Relaxed structures from a DFT study of Ir on Zr's site in ZrO2 (P21/c)

They can include metastable forms and reference structures, such as a clean host or a free molecule. Learned potentials proposed many of the starting structures, and made any amorphous part.

A periodic cell (IrO96Zr47, charge +1, atomic moments summing to 1.9 μB), relaxed in r2SCAN:
144
Lattice="-4.2916 10.4506 -5.2504 -4.2916 -10.4506 -5.2504 -6.8758 0 10.5295" pbc="T T T"
Ir -7.606 0.15 -8.766
O -9.186 1.281 -8.058
O -8.674 -1.288 -7.754
O -6.921 -4.329 -7.06
O -6.918 0.863 -7.065
Zr -10.37 -0.218 -6.755
Zr -8.091 -2.832 -6.315
Zr -8.131 2.44 -6.334
O -6.384 3.48 -6.06
O -6.369 -1.713 -6.049
O -4.667 -9.036 -5.51
O -4.54 -3.944 -5.36
O -9.691 1.286 -5.383
O -4.541 1.27 -5.354
O -4.529 6.539 -5.354
O -9.211 -1.26 -5.13
O -7.351 -3.478 -4.419
O -7.357 1.737 -4.445
O -7.347 6.985 -4.416
Zr -5.624 -7.629 -4.178
Zr -10.783 -2.393 -4.128
Zr -5.62 -2.39 -4.126
Zr -5.635 2.847 -4.132
Zr -5.61 8.102 -4.145
Zr -8.543 -5.011 -3.709
Zr -3.401 -5.005 -3.718
Zr -8.542 0.221 -3.716
Zr -3.388 0.231 -3.705
Zr -8.548 5.463 -3.705
Zr -3.4 5.46 -3.715
O -6.815 -6.092 -3.43
O -11.969 -0.874 -3.415
O -6.81 -0.866 -3.428
O -6.819 4.365 -3.431
O -10.123 -3.878 -2.716
O -4.959 -3.88 -2.723
O -10.12 1.345 -2.731
O -4.98 1.361 -2.729
O -4.964 6.625 -2.715
O -4.509 -6.588 -2.503
O -9.635 -1.34 -2.496
O -4.482 -1.34 -2.495
O -9.648 3.884 -2.481
O -4.495 3.907 -2.499
O -2.637 -4.353 -1.794
O -7.795 -4.346 -1.79
O -12.953 0.877 -1.779
O -7.796 0.877 -1.795
O -2.664 0.882 -1.805
O -7.797 6.108 -1.791
Zr -6.072 -5.436 -1.514
Zr -11.217 -0.211 -1.505
Zr -6.061 -0.213 -1.505
Zr -6.068 5.022 -1.504
Zr -8.972 -2.821 -1.084
Zr -3.807 -2.82 -1.079
Zr -8.98 2.394 -1.082
Zr -3.84 2.411 -1.088
Zr -8.992 7.617 -1.077
O -7.253 -6.949 -0.788
O -12.388 -1.736 -0.778
O -7.241 -1.738 -0.796
O -2.046 -1.733 -0.805
O -7.257 3.495 -0.799
O -2.134 3.536 -0.801
O -7.249 8.715 -0.798
O -10.559 -3.949 -0.088
O -5.387 -3.949 -0.096
O -10.57 1.268 -0.083
O -5.408 1.275 -0.097
O -10.558 6.481 -0.086
O -5.39 6.499 -0.092
O -10.074 -6.485 0.132
O -4.911 -6.488 0.129
O -10.066 -1.268 0.139
O -4.908 -1.263 0.135
O -4.932 3.963 0.132
O -10.098 3.941 0.159
O -8.22 -8.714 0.829
O -13.371 -3.48 0.845
O -8.223 -3.49 0.843
O -8.233 1.743 0.839
O -3.079 1.745 0.825
O -8.227 6.968 0.838
O -13.504 1.596 0.904
Zr -6.495 -7.618 1.12
Zr -11.625 -2.435 1.104
Zr -6.489 -2.394 1.124
Zr -6.498 2.836 1.12
Zr -11.654 2.82 1.155
Zr -9.401 -5.013 1.549
Zr -9.404 0.217 1.54
Zr -4.257 0.226 1.539
Zr -9.414 5.453 1.549
O -7.68 -0.872 1.832
O -2.511 -0.872 1.847
O -7.686 4.358 1.831
O -7.693 -6.125 1.863
O -12.876 -0.91 1.856
O -12.864 4.304 1.868
O -10.972 -3.891 2.536
O -5.845 -3.885 2.539
O -11.006 1.325 2.541
O -5.826 1.344 2.527
O -10.992 6.566 2.544
O -10.517 -6.58 2.761
O -10.531 -1.356 2.76
O -5.351 -1.342 2.765
O -10.514 3.872 2.763
O -5.355 3.887 2.757
O -10.508 9.112 2.789
O -8.664 -4.378 3.484
O -8.675 0.865 3.47
O -3.483 0.895 3.452
O -8.662 6.118 3.468
Zr -6.927 5.017 3.739
Zr -6.942 -5.472 3.775
Zr -12.079 -5.439 3.759
Zr -11.997 -0.234 3.804
Zr -6.928 -0.218 3.751
Zr -12.072 5.021 3.767
Zr -9.896 -8.077 4.151
Zr -9.827 -2.848 4.183
Zr -9.837 2.403 4.18
Zr -4.689 2.403 4.165
Zr -9.831 7.643 4.182
O -8.112 3.491 4.449
O -8.149 -7.002 4.533
O -8.109 -1.748 4.462
O -6.26 1.274 5.142
O -10.933 -6.47 5.395
O -10.908 -1.268 5.407
O -5.788 -1.27 5.396
O -10.943 3.978 5.397
O -10.889 9.337 5.469
O -9.081 -3.499 6.103
O -9.096 1.757 6.096
Zr -7.359 -2.387 6.395
Zr -7.361 2.842 6.367
Zr -5.113 0.218 6.789
O -8.537 -0.86 7.09
O -8.545 4.365 7.085
O -6.684 1.339 7.742
Zr -7.782 -0.167 9.019

A periodic cell (IrO96Zr47, charge +3, atomic moments summing to 1.8 μB), relaxed in r2SCAN:
144
Lattice="-4.2916 10.4506 -5.2504 -4.2916 -10.4506 -5.2504 -6.8758 0 10.5295" pbc="T T T"
Ir -7.704 0.218 -8.937
O -9.179 1.291 -8.065
O -8.689 -1.226 -7.825
O -6.976 0.868 -7.196
O -6.926 -4.35 -7.051
Zr -10.39 -0.226 -6.747
Zr -8.089 -2.825 -6.326
Zr -8.128 2.461 -6.319
O -6.383 -1.693 -6.092
O -6.376 3.472 -6.071
O -4.537 -3.958 -5.37
O -9.685 1.286 -5.396
O -4.546 1.268 -5.367
O -4.517 6.537 -5.358
O -4.485 -9.252 -5.243
O -9.206 -1.265 -5.155
O -7.329 1.707 -4.484
O -7.351 -3.474 -4.445
O -7.355 6.975 -4.421
Zr -5.674 -7.57 -4.157
Zr -10.784 -2.39 -4.131
Zr -5.618 -2.394 -4.139
Zr -5.627 2.847 -4.134
Zr -5.65 8.058 -4.14
Zr -8.565 -4.991 -3.718
Zr -3.392 -5.011 -3.725
Zr -8.536 0.213 -3.728
Zr -3.393 0.224 -3.719
Zr -8.555 5.447 -3.7
Zr -3.399 5.453 -3.713
O -6.823 -6.07 -3.442
O -11.977 -0.868 -3.418
O -6.802 -0.874 -3.44
O -6.815 4.36 -3.436
O -10.128 -3.874 -2.718
O -4.959 -3.88 -2.733
O -10.113 1.342 -2.741
O -4.956 1.359 -2.732
O -4.958 6.636 -2.711
O -4.524 -6.587 -2.504
O -9.633 -1.335 -2.51
O -4.471 -1.343 -2.504
O -9.642 3.882 -2.49
O -4.482 3.909 -2.502
O -2.634 -4.36 -1.807
O -7.795 -4.338 -1.804
O -12.95 0.89 -1.773
O -7.78 0.883 -1.818
O -2.631 0.879 -1.801
O -7.795 6.105 -1.795
Zr -6.08 -5.424 -1.507
Zr -11.206 -0.201 -1.515
Zr -6.056 -0.216 -1.514
Zr -6.069 5.015 -1.503
Zr -8.964 -2.812 -1.095
Zr -3.821 -2.831 -1.097
Zr -8.964 2.392 -1.097
Zr -3.839 2.403 -1.096
Zr -8.993 7.618 -1.085
O -7.252 -6.952 -0.797
O -2.025 -1.765 -0.81
O -12.393 -1.724 -0.778
O -7.236 -1.732 -0.801
O -7.245 3.492 -0.8
O -2.066 3.464 -0.824
O -7.253 8.714 -0.801
O -5.384 -3.952 -0.101
O -10.566 -3.933 -0.088
O -10.562 1.279 -0.093
O -5.394 1.271 -0.099
O -10.558 6.488 -0.095
O -5.394 6.5 -0.097
O -10.073 -6.48 0.129
O -4.91 -6.493 0.126
O -10.064 -1.262 0.126
O -4.899 -1.269 0.127
O -10.081 3.953 0.144
O -4.912 3.959 0.126
O -8.229 -8.714 0.836
O -8.22 -3.488 0.828
O -8.229 1.743 0.832
O -3.063 1.737 0.821
O -8.226 6.977 0.836
O -13.375 -3.452 0.861
O -13.443 1.603 0.867
Zr -6.499 -7.623 1.117
Zr -11.611 -2.447 1.073
Zr -6.491 -2.39 1.119
Zr -11.592 2.843 1.149
Zr -6.49 2.834 1.118
Zr -9.389 -5.008 1.541
Zr -9.397 0.224 1.53
Zr -4.264 0.22 1.539
Zr -9.395 5.453 1.534
O -7.693 -0.879 1.835
O -2.513 -0.876 1.839
O -13.023 -0.819 1.778
O -7.674 4.357 1.831
O -7.684 -6.118 1.852
O -12.858 4.287 1.856
O -10.969 -3.89 2.525
O -5.844 -3.884 2.533
O -11.022 1.334 2.532
O -5.83 1.344 2.535
O -10.983 6.554 2.531
O -10.633 -1.339 2.727
O -10.502 -6.574 2.755
O -5.354 -1.338 2.76
O -10.496 3.876 2.756
O -5.344 3.886 2.752
O -10.511 9.099 2.789
O -3.479 0.902 3.446
O -8.663 -4.371 3.474
O -8.69 0.859 3.466
O -8.648 6.105 3.468
Zr -12.069 -5.435 3.745
Zr -6.91 5.004 3.739
Zr -6.93 -5.451 3.753
Zr -12.033 -0.198 3.794
Zr -6.933 -0.216 3.752
Zr -12.066 5.02 3.756
Zr -9.848 -8.033 4.144
Zr -9.839 -2.841 4.168
Zr -9.827 2.406 4.18
Zr -4.695 2.403 4.172
Zr -9.806 7.607 4.159
O -8.132 -7 4.51
O -8.125 -1.743 4.454
O -8.106 3.487 4.453
O -6.273 1.272 5.172
O -10.929 -6.513 5.395
O -10.924 -1.263 5.387
O -5.794 -1.268 5.394
O -10.942 3.976 5.392
O -10.86 9.308 5.464
O -9.086 -3.504 6.084
O -9.099 1.754 6.098
Zr -7.356 -2.409 6.373
Zr -7.361 2.839 6.369
Zr -5.12 0.218 6.802
O -8.54 -0.876 7.084
O -8.537 4.375 7.075
O -6.715 1.353 7.825
Zr -7.805 -0.22 8.971

A periodic cell (IrO96Zr47, charge -3), relaxed in r2SCAN:
144
Lattice="-4.2916 10.4506 -5.2504 -4.2916 -10.4506 -5.2504 -6.8758 0 10.5295" pbc="T T T"
O -8.918 -1.492 -7.682
O -6.928 -4.392 -7.056
Zr -10.281 -0.198 -6.799
O -6.981 0.842 -6.825
Zr -8.117 -2.848 -6.366
Zr -8.137 2.359 -6.36
O -6.349 -1.806 -6.134
O -6.366 3.484 -6.073
O -4.708 -9.118 -5.376
O -4.528 -3.958 -5.369
O -4.528 1.259 -5.365
O -4.529 6.439 -5.36
O -9.693 1.247 -5.272
O -9.182 -1.271 -5.103
O -7.36 -3.472 -4.409
O -7.375 6.961 -4.411
O -7.4 1.81 -4.34
Zr -5.615 -2.39 -4.17
Zr -5.579 -7.659 -4.078
Zr -10.761 -2.38 -4.144
Zr -5.63 2.812 -4.15
Zr -5.633 8.063 -4.097
Zr -8.524 -5.01 -3.716
Zr -3.378 -4.999 -3.732
Zr -8.537 0.225 -3.708
Zr -3.379 0.202 -3.725
Zr -8.539 5.437 -3.715
Zr -3.377 5.426 -3.733
O -6.785 -0.853 -3.464
O -6.793 -6.081 -3.433
O -11.94 -0.864 -3.445
O -6.797 4.365 -3.439
O -10.11 -3.882 -2.725
O -4.961 -3.865 -2.745
O -4.961 1.323 -2.74
O -10.09 1.351 -2.697
O -4.963 6.488 -2.749
O -5.208 -8.956 -2.541
O -4.428 -6.52 -2.503
O -9.626 -1.339 -2.492
O -4.476 -1.349 -2.513
O -4.477 3.844 -2.509
O -9.631 3.878 -2.488
O -12.779 1.011 -1.939
O -7.792 -4.365 -1.784
O -2.632 -4.342 -1.795
O -7.789 0.841 -1.76
O -2.632 0.857 -1.802
O -7.788 6.079 -1.779
Zr -6.042 -5.445 -1.522
Zr -11.219 -0.216 -1.508
Zr -6.046 -0.224 -1.52
Zr -6.04 4.992 -1.522
Zr -8.981 -2.835 -1.086
Zr -3.806 -2.821 -1.091
Zr -8.974 2.384 -1.076
Zr -3.785 2.376 -1.088
Zr -8.948 7.63 -1.081
O -12.305 -1.845 -0.89
O -7.226 -6.972 -0.818
O -7.232 -1.764 -0.824
O -2.136 -1.714 -0.793
O -7.23 3.46 -0.819
O -2.088 3.482 -0.804
O -7.241 8.706 -0.794
O -10.536 -3.978 -0.092
O -5.401 -3.957 -0.108
O -10.552 1.272 -0.074
O -5.399 1.263 -0.115
O -10.541 6.502 -0.093
O -5.395 6.485 -0.107
O -10.054 -6.505 0.14
O -4.925 -6.486 0.133
O -10.035 -1.27 0.129
O -4.927 -1.267 0.122
O -10.019 3.975 0.135
O -4.912 3.961 0.121
Ir -14.298 0.212 0.66
O -8.205 -8.696 0.789
O -8.224 -3.486 0.842
O -8.223 1.744 0.848
O -13.368 -3.48 0.853
O -3.111 1.78 0.865
O -8.216 6.972 0.853
O -13.397 1.969 1.011
Zr -6.477 -7.629 1.122
Zr -11.642 -2.377 1.114
Zr -6.49 -2.401 1.109
Zr -6.479 2.825 1.106
Zr -11.627 2.868 1.146
Zr -4.245 0.221 1.539
Zr -9.41 -5.02 1.561
O -12.748 -0.748 1.64
Zr -9.425 0.212 1.553
Zr -9.393 5.446 1.553
O -7.661 -6.089 1.824
O -7.672 -0.87 1.812
O -2.549 -0.863 1.81
O -7.652 4.355 1.815
O -12.751 4.47 1.808
O -10.978 -3.886 2.536
O -5.816 -3.882 2.521
O -5.848 1.345 2.516
O -10.957 6.591 2.541
O -10.966 1.366 2.551
O -10.51 -1.35 2.741
O -5.356 -1.358 2.745
O -5.332 3.877 2.748
O -10.435 9.106 2.738
O -10.493 -6.599 2.77
O -10.476 3.887 2.782
O -8.65 -4.346 3.473
O -3.557 0.81 3.48
O -8.649 0.856 3.469
O -8.657 6.036 3.485
Zr -6.909 -5.436 3.749
Zr -12.199 -0.167 3.672
Zr -6.911 -0.222 3.737
Zr -12.058 -5.482 3.767
Zr -12.07 5.003 3.769
Zr -6.911 4.989 3.752
Zr -4.659 2.378 4.148
Zr -9.858 -2.809 4.165
Zr -9.834 2.378 4.189
Zr -9.823 7.617 4.167
Zr -9.775 -8.13 4.274
O -8.101 -1.737 4.445
O -8.061 -6.947 4.463
O -8.078 3.454 4.457
O -6.247 1.263 5.151
O -10.999 8.977 5.341
O -10.915 -6.476 5.404
O -10.93 -1.267 5.385
O -5.768 -1.266 5.366
O -10.903 3.926 5.403
O -9.09 -3.444 6.095
O -9.063 1.722 6.103
Zr -7.339 -2.385 6.373
Zr -7.321 2.808 6.396
Zr -5.088 0.236 6.782
O -8.506 -0.875 7.101
O -8.518 4.331 7.081
O -6.65 1.306 7.785
Zr -7.715 -0.23 9.043

A periodic cell (IrO96Zr47, charge -2, atomic moments summing to 1 μB), relaxed in r2SCAN:
144
Lattice="-4.2916 10.4506 -5.2504 -4.2916 -10.4506 -5.2504 -6.8758 0 10.5295" pbc="T T T"
O -8.913 -1.484 -7.69
O -6.928 -4.386 -7.055
Zr -10.282 -0.193 -6.802
O -6.965 0.862 -6.843
Zr -8.117 -2.844 -6.362
Zr -8.135 2.364 -6.358
O -6.354 -1.798 -6.12
O -6.373 3.495 -6.065
O -4.658 -9.134 -5.384
O -4.527 -3.959 -5.368
O -4.527 1.269 -5.363
O -4.527 6.465 -5.37
O -9.694 1.253 -5.278
O -9.179 -1.265 -5.107
O -7.358 -3.474 -4.409
O -7.366 6.971 -4.415
O -7.395 1.808 -4.345
Zr -10.761 -2.378 -4.152
Zr -5.618 -2.389 -4.164
Zr -5.631 2.825 -4.15
Zr -5.593 -7.652 -4.083
Zr -5.627 8.059 -4.1
Zr -8.527 -5.009 -3.718
Zr -3.381 -5 -3.731
Zr -8.534 0.23 -3.71
Zr -3.394 0.211 -3.736
Zr -8.535 5.443 -3.718
Zr -3.38 5.431 -3.73
O -6.786 -0.852 -3.459
O -6.796 -6.086 -3.435
O -11.945 -0.865 -3.436
O -6.798 4.368 -3.436
O -4.963 6.499 -2.751
O -10.108 -3.879 -2.729
O -4.959 -3.866 -2.743
O -4.961 1.332 -2.741
O -10.1 1.351 -2.7
O -5.191 -8.962 -2.561
O -4.433 -6.522 -2.509
O -9.627 -1.341 -2.496
O -4.47 -1.345 -2.51
O -9.631 3.883 -2.493
O -4.474 3.854 -2.509
O -12.824 0.98 -1.885
O -7.79 -4.362 -1.788
O -2.626 -4.337 -1.805
O -7.788 0.847 -1.765
O -2.633 0.858 -1.808
O -7.788 6.088 -1.783
Zr -6.042 -5.445 -1.524
Zr -11.207 -0.216 -1.512
Zr -6.044 -0.22 -1.52
Zr -6.043 4.999 -1.522
Zr -8.973 -2.834 -1.091
Zr -3.81 -2.825 -1.094
Zr -8.967 2.387 -1.085
Zr -3.797 2.385 -1.09
Zr -8.946 7.636 -1.087
O -12.356 -1.79 -0.851
O -7.229 -6.972 -0.816
O -7.232 -1.755 -0.821
O -2.101 -1.73 -0.804
O -7.231 3.468 -0.816
O -2.081 3.476 -0.812
O -7.238 8.715 -0.798
O -10.54 -3.963 -0.096
O -5.396 -3.954 -0.111
O -10.553 1.277 -0.08
O -5.4 1.267 -0.113
O -10.537 6.505 -0.099
O -5.395 6.489 -0.107
O -10.056 -6.495 0.137
O -4.925 -6.479 0.13
O -10.045 -1.266 0.122
O -4.919 -1.266 0.119
O -10.027 3.976 0.13
O -4.909 3.96 0.118
O -8.212 -8.694 0.808
O -13.368 -3.483 0.845
O -8.22 -3.481 0.835
Ir -14.29 0.216 0.758
O -8.226 1.748 0.844
O -8.213 6.978 0.845
O -3.105 1.775 0.852
O -13.38 1.917 0.96
Zr -6.476 -7.623 1.119
Zr -11.643 -2.375 1.118
Zr -6.485 -2.394 1.109
Zr -6.48 2.827 1.107
Zr -11.592 2.876 1.144
Zr -4.247 0.223 1.538
Zr -9.383 5.453 1.54
Zr -9.403 -5.006 1.551
Zr -9.422 0.214 1.552
O -12.751 -0.757 1.69
O -7.662 -6.085 1.822
O -7.673 -0.867 1.813
O -2.542 -0.861 1.798
O -12.773 4.42 1.818
O -7.652 4.358 1.817
O -10.977 -3.883 2.534
O -5.817 -3.88 2.518
O -5.848 1.349 2.518
O -10.966 1.376 2.548
O -10.959 6.58 2.529
O -5.355 -1.352 2.744
O -10.508 -1.344 2.744
O -5.332 3.878 2.75
O -10.463 9.105 2.75
O -10.482 -6.589 2.772
O -10.47 3.894 2.771
O -8.649 -4.339 3.464
O -3.552 0.818 3.476
O -8.649 0.863 3.468
O -8.642 6.061 3.47
Zr -6.911 -5.428 3.739
Zr -12.185 -0.168 3.697
Zr -6.911 -0.218 3.738
Zr -6.899 4.996 3.747
Zr -12.065 -5.467 3.765
Zr -12.075 5.002 3.765
Zr -9.794 -8.073 4.214
Zr -9.854 -2.808 4.165
Zr -9.832 2.385 4.186
Zr -4.661 2.381 4.15
Zr -9.824 7.593 4.157
O -8.101 -1.734 4.445
O -8.073 -6.941 4.463
O -8.082 3.47 4.455
O -6.25 1.268 5.154
O -10.914 -6.485 5.397
O -10.934 -1.261 5.382
O -5.769 -1.263 5.372
O -10.905 3.944 5.395
O -10.956 9.045 5.358
O -9.083 -3.457 6.09
O -9.063 1.73 6.099
Zr -7.341 -2.388 6.364
Zr -7.327 2.819 6.386
Zr -5.087 0.229 6.782
O -8.518 -0.869 7.087
O -8.514 4.341 7.081
O -6.651 1.322 7.789
Zr -7.758 -0.23 9.005

A periodic cell (IrO96Zr47, atomic moments summing to 1 μB), relaxed in r2SCAN:
144
Lattice="-4.2916 10.4506 -5.2504 -4.2916 -10.4506 -5.2504 -6.8758 0 10.5295" pbc="T T T"
Ir -7.631 0.131 -8.781
O -9.22 1.284 -8.023
O -8.71 -1.335 -7.765
O -6.921 -4.34 -7.059
O -6.889 0.909 -7.098
Zr -10.352 -0.219 -6.768
Zr -8.119 2.417 -6.354
Zr -8.094 -2.836 -6.334
O -6.377 -1.712 -6.059
O -6.383 3.486 -6.064
O -4.654 -9.07 -5.477
O -4.538 -3.947 -5.366
O -9.685 1.279 -5.378
O -4.541 1.268 -5.37
O -4.529 6.522 -5.365
O -9.207 -1.266 -5.136
O -7.351 1.725 -4.458
O -7.349 -3.481 -4.426
O -7.347 6.974 -4.424
Zr -5.607 -7.645 -4.166
Zr -5.603 8.093 -4.153
Zr -10.781 -2.401 -4.139
Zr -5.619 -2.389 -4.14
Zr -5.631 2.838 -4.145
Zr -8.536 -5.014 -3.716
Zr -3.395 -5.007 -3.726
Zr -8.544 0.217 -3.722
Zr -3.388 0.225 -3.719
Zr -8.542 5.456 -3.717
Zr -3.393 5.457 -3.721
O -6.81 -6.097 -3.437
O -11.958 -0.88 -3.432
O -6.811 -0.871 -3.434
O -6.816 4.354 -3.434
O -10.118 -3.883 -2.724
O -4.963 -3.88 -2.733
O -10.117 1.343 -2.734
O -4.977 1.352 -2.739
O -4.965 6.597 -2.725
O -4.492 -6.588 -2.506
O -9.634 -1.347 -2.5
O -4.482 -1.344 -2.502
O -9.641 3.88 -2.491
O -4.49 3.894 -2.507
O -7.791 -4.355 -1.796
O -2.638 -4.355 -1.801
O -12.94 0.862 -1.807
O -7.794 0.874 -1.803
O -2.66 0.874 -1.81
O -7.794 6.097 -1.798
Zr -6.062 -5.443 -1.522
Zr -11.215 -0.219 -1.508
Zr -6.061 -0.216 -1.514
Zr -6.063 5.013 -1.513
Zr -8.973 -2.83 -1.087
Zr -3.808 -2.829 -1.086
Zr -8.98 2.396 -1.084
Zr -3.829 2.402 -1.094
Zr -8.983 7.612 -1.084
O -7.243 -6.961 -0.803
O -12.38 -1.755 -0.798
O -7.24 -1.743 -0.804
O -2.064 -1.737 -0.808
O -7.249 3.49 -0.803
O -2.122 3.52 -0.806
O -7.239 8.703 -0.81
O -10.553 -3.958 -0.094
O -5.39 -3.954 -0.103
O -10.548 1.26 -0.097
O -5.404 1.269 -0.107
O -10.556 6.483 -0.093
O -5.386 6.492 -0.104
O -10.068 -6.494 0.131
O -4.91 -6.493 0.12
O -10.06 -1.273 0.135
O -4.91 -1.266 0.126
O -10.091 3.936 0.144
O -4.925 3.959 0.126
O -8.214 -8.713 0.822
O -13.376 -3.478 0.842
O -8.223 -3.492 0.837
O -8.22 1.737 0.831
O -3.079 1.743 0.825
O -8.225 6.956 0.833
O -13.429 1.65 0.861
Zr -6.489 -7.618 1.113
Zr -11.637 -2.413 1.111
Zr -6.488 -2.399 1.118
Zr -11.704 2.784 1.139
Zr -6.492 2.832 1.114
Zr -9.406 -5.018 1.549
Zr -9.401 0.218 1.537
Zr -4.252 0.222 1.534
Zr -9.421 5.433 1.542
O -7.68 -6.113 1.842
O -12.822 -0.881 1.833
O -7.673 -0.874 1.823
O -2.518 -0.88 1.835
O -12.84 4.345 1.846
O -7.682 4.351 1.827
O -10.975 -3.888 2.533
O -5.834 -3.888 2.53
O -10.978 1.327 2.541
O -5.823 1.342 2.521
O -10.986 6.568 2.536
O -10.508 -6.585 2.765
O -10.513 -1.349 2.762
O -5.345 -1.347 2.755
O -10.514 3.871 2.767
O -5.349 3.882 2.752
O -10.498 9.105 2.77
O -8.659 -4.373 3.476
O -8.656 0.866 3.465
O -3.488 0.878 3.453
O -8.663 6.098 3.465
Zr -6.92 -0.222 3.744
Zr -6.926 5.011 3.74
Zr -6.932 -5.471 3.767
Zr -12.071 -5.448 3.757
Zr -12.021 -0.228 3.771
Zr -12.071 5.014 3.756
Zr -9.864 -8.106 4.19
Zr -9.83 -2.844 4.175
Zr -9.833 2.399 4.172
Zr -4.684 2.397 4.16
Zr -9.832 7.637 4.175
O -8.131 -6.992 4.493
O -8.104 -1.748 4.453
O -8.103 3.483 4.45
O -6.253 1.267 5.143
O -10.931 -6.475 5.394
O -10.916 -1.267 5.393
O -5.78 -1.277 5.385
O -10.935 3.97 5.396
O -10.904 9.286 5.43
O -9.085 -3.488 6.096
O -9.089 1.75 6.094
Zr -7.357 -2.388 6.384
Zr -7.349 2.832 6.373
Zr -5.105 0.214 6.783
O -8.537 -0.865 7.084
O -8.537 4.358 7.082
O -6.679 1.329 7.754
Zr -7.773 -0.185 9.02

A periodic cell (IrO96Zr47, charge +2, atomic moments summing to 2.8 μB), relaxed in r2SCAN:
144
Lattice="-4.2916 10.4506 -5.2504 -4.2916 -10.4506 -5.2504 -6.8758 0 10.5295" pbc="T T T"
Ir -7.596 0.105 -8.734
O -9.14 1.233 -8.119
O -8.663 -1.297 -7.739
O -6.918 -4.331 -7.065
O -6.923 0.826 -7.048
Zr -10.391 -0.239 -6.739
Zr -8.085 -2.85 -6.299
Zr -8.127 2.448 -6.325
O -6.38 3.469 -6.064
O -6.364 -1.72 -6.05
O -4.695 -8.98 -5.583
O -4.536 -3.946 -5.363
O -9.681 1.277 -5.404
O -4.541 1.268 -5.352
O -4.516 6.563 -5.358
O -9.212 -1.273 -5.127
O -7.344 -3.49 -4.417
O -7.358 1.737 -4.442
O -7.346 6.983 -4.411
Zr -5.625 -7.625 -4.209
Zr -10.78 -2.407 -4.122
Zr -5.614 -2.403 -4.122
Zr -5.635 2.846 -4.127
Zr -5.637 8.074 -4.137
Zr -8.541 -5.024 -3.71
Zr -3.398 -5.013 -3.72
Zr -8.535 0.209 -3.719
Zr -3.392 0.231 -3.712
Zr -8.558 5.45 -3.702
Zr -3.4 5.461 -3.713
O -6.815 -6.102 -3.432
O -11.974 -0.895 -3.405
O -6.802 -0.875 -3.432
O -6.822 4.366 -3.435
O -10.12 -3.89 -2.714
O -4.95 -3.89 -2.722
O -10.118 1.332 -2.741
O -4.985 1.358 -2.732
O -4.967 6.621 -2.708
O -4.513 -6.614 -2.513
O -9.634 -1.349 -2.498
O -4.473 -1.346 -2.496
O -9.648 3.874 -2.485
O -4.495 3.909 -2.504
O -7.791 -4.357 -1.792
O -2.627 -4.357 -1.792
O -12.955 0.879 -1.783
O -7.795 0.861 -1.797
O -2.674 0.888 -1.824
O -7.8 6.102 -1.794
Zr -6.071 -5.445 -1.52
Zr -11.219 -0.214 -1.51
Zr -6.057 -0.22 -1.508
Zr -6.073 5.013 -1.501
Zr -8.959 -2.826 -1.091
Zr -3.797 -2.821 -1.084
Zr -8.975 2.379 -1.091
Zr -3.847 2.413 -1.091
Zr -9.002 7.604 -1.077
O -7.252 -6.955 -0.787
O -12.397 -1.725 -0.758
O -7.231 -1.749 -0.8
O -2.012 -1.733 -0.792
O -7.259 3.484 -0.806
O -2.155 3.561 -0.798
O -7.259 8.707 -0.788
O -10.559 -3.953 -0.091
O -5.372 -3.956 -0.1
O -10.573 1.261 -0.086
O -5.405 1.267 -0.1
O -10.561 6.469 -0.089
O -5.389 6.488 -0.088
O -10.07 -6.49 0.12
O -4.907 -6.499 0.123
O -10.059 -1.279 0.133
O -4.896 -1.27 0.134
O -4.935 3.952 0.129
O -10.099 3.928 0.154
O -8.213 -8.734 0.818
O -8.219 -3.501 0.838
O -8.236 1.734 0.834
O -3.066 1.727 0.812
O -8.227 6.957 0.837
O -13.377 -3.452 0.856
O -13.542 1.516 0.903
Zr -6.495 -7.631 1.114
Zr -11.595 -2.463 1.092
Zr -6.486 -2.402 1.121
Zr -11.636 2.82 1.148
Zr -6.499 2.824 1.115
Zr -9.39 -5.027 1.542
Zr -9.403 0.209 1.533
Zr -4.256 0.22 1.535
Zr -9.41 5.44 1.535
O -7.682 -0.882 1.829
O -7.683 4.349 1.828
O -7.695 -6.147 1.867
O -12.886 -0.907 1.868
O -2.503 -0.884 1.86
O -12.871 4.275 1.876
O -10.965 -3.909 2.528
O -5.851 -3.896 2.537
O -11.032 1.309 2.537
O -5.823 1.334 2.52
O -10.983 6.551 2.536
O -10.523 -6.588 2.745
O -5.35 3.875 2.749
O -10.544 -1.369 2.752
O -5.351 -1.349 2.766
O -10.511 3.862 2.755
O -10.516 9.103 2.822
O -3.473 0.894 3.442
O -8.664 -4.395 3.48
O -8.688 0.855 3.464
O -8.65 6.109 3.463
Zr -6.932 -0.224 3.748
Zr -6.911 5 3.731
Zr -6.944 -5.485 3.773
Zr -12.079 -5.435 3.753
Zr -11.973 -0.248 3.833
Zr -12.066 5.02 3.762
Zr -9.91 -8.071 4.117
Zr -9.819 -2.862 4.178
Zr -9.836 2.398 4.176
Zr -4.687 2.393 4.159
Zr -9.801 7.61 4.159
O -8.112 3.485 4.439
O -8.157 -7.015 4.548
O -8.11 -1.756 4.463
O -6.258 1.266 5.128
O -10.927 -6.464 5.383
O -10.9 -1.277 5.407
O -5.793 -1.283 5.403
O -10.947 3.985 5.391
O -10.882 9.461 5.546
O -9.076 -3.513 6.1
O -9.098 1.756 6.087
Zr -7.363 -2.393 6.401
Zr -7.362 2.836 6.351
Zr -5.108 0.207 6.783
O -8.536 -0.857 7.085
O -8.546 4.368 7.076
O -6.677 1.328 7.71
Zr -7.798 -0.136 8.999
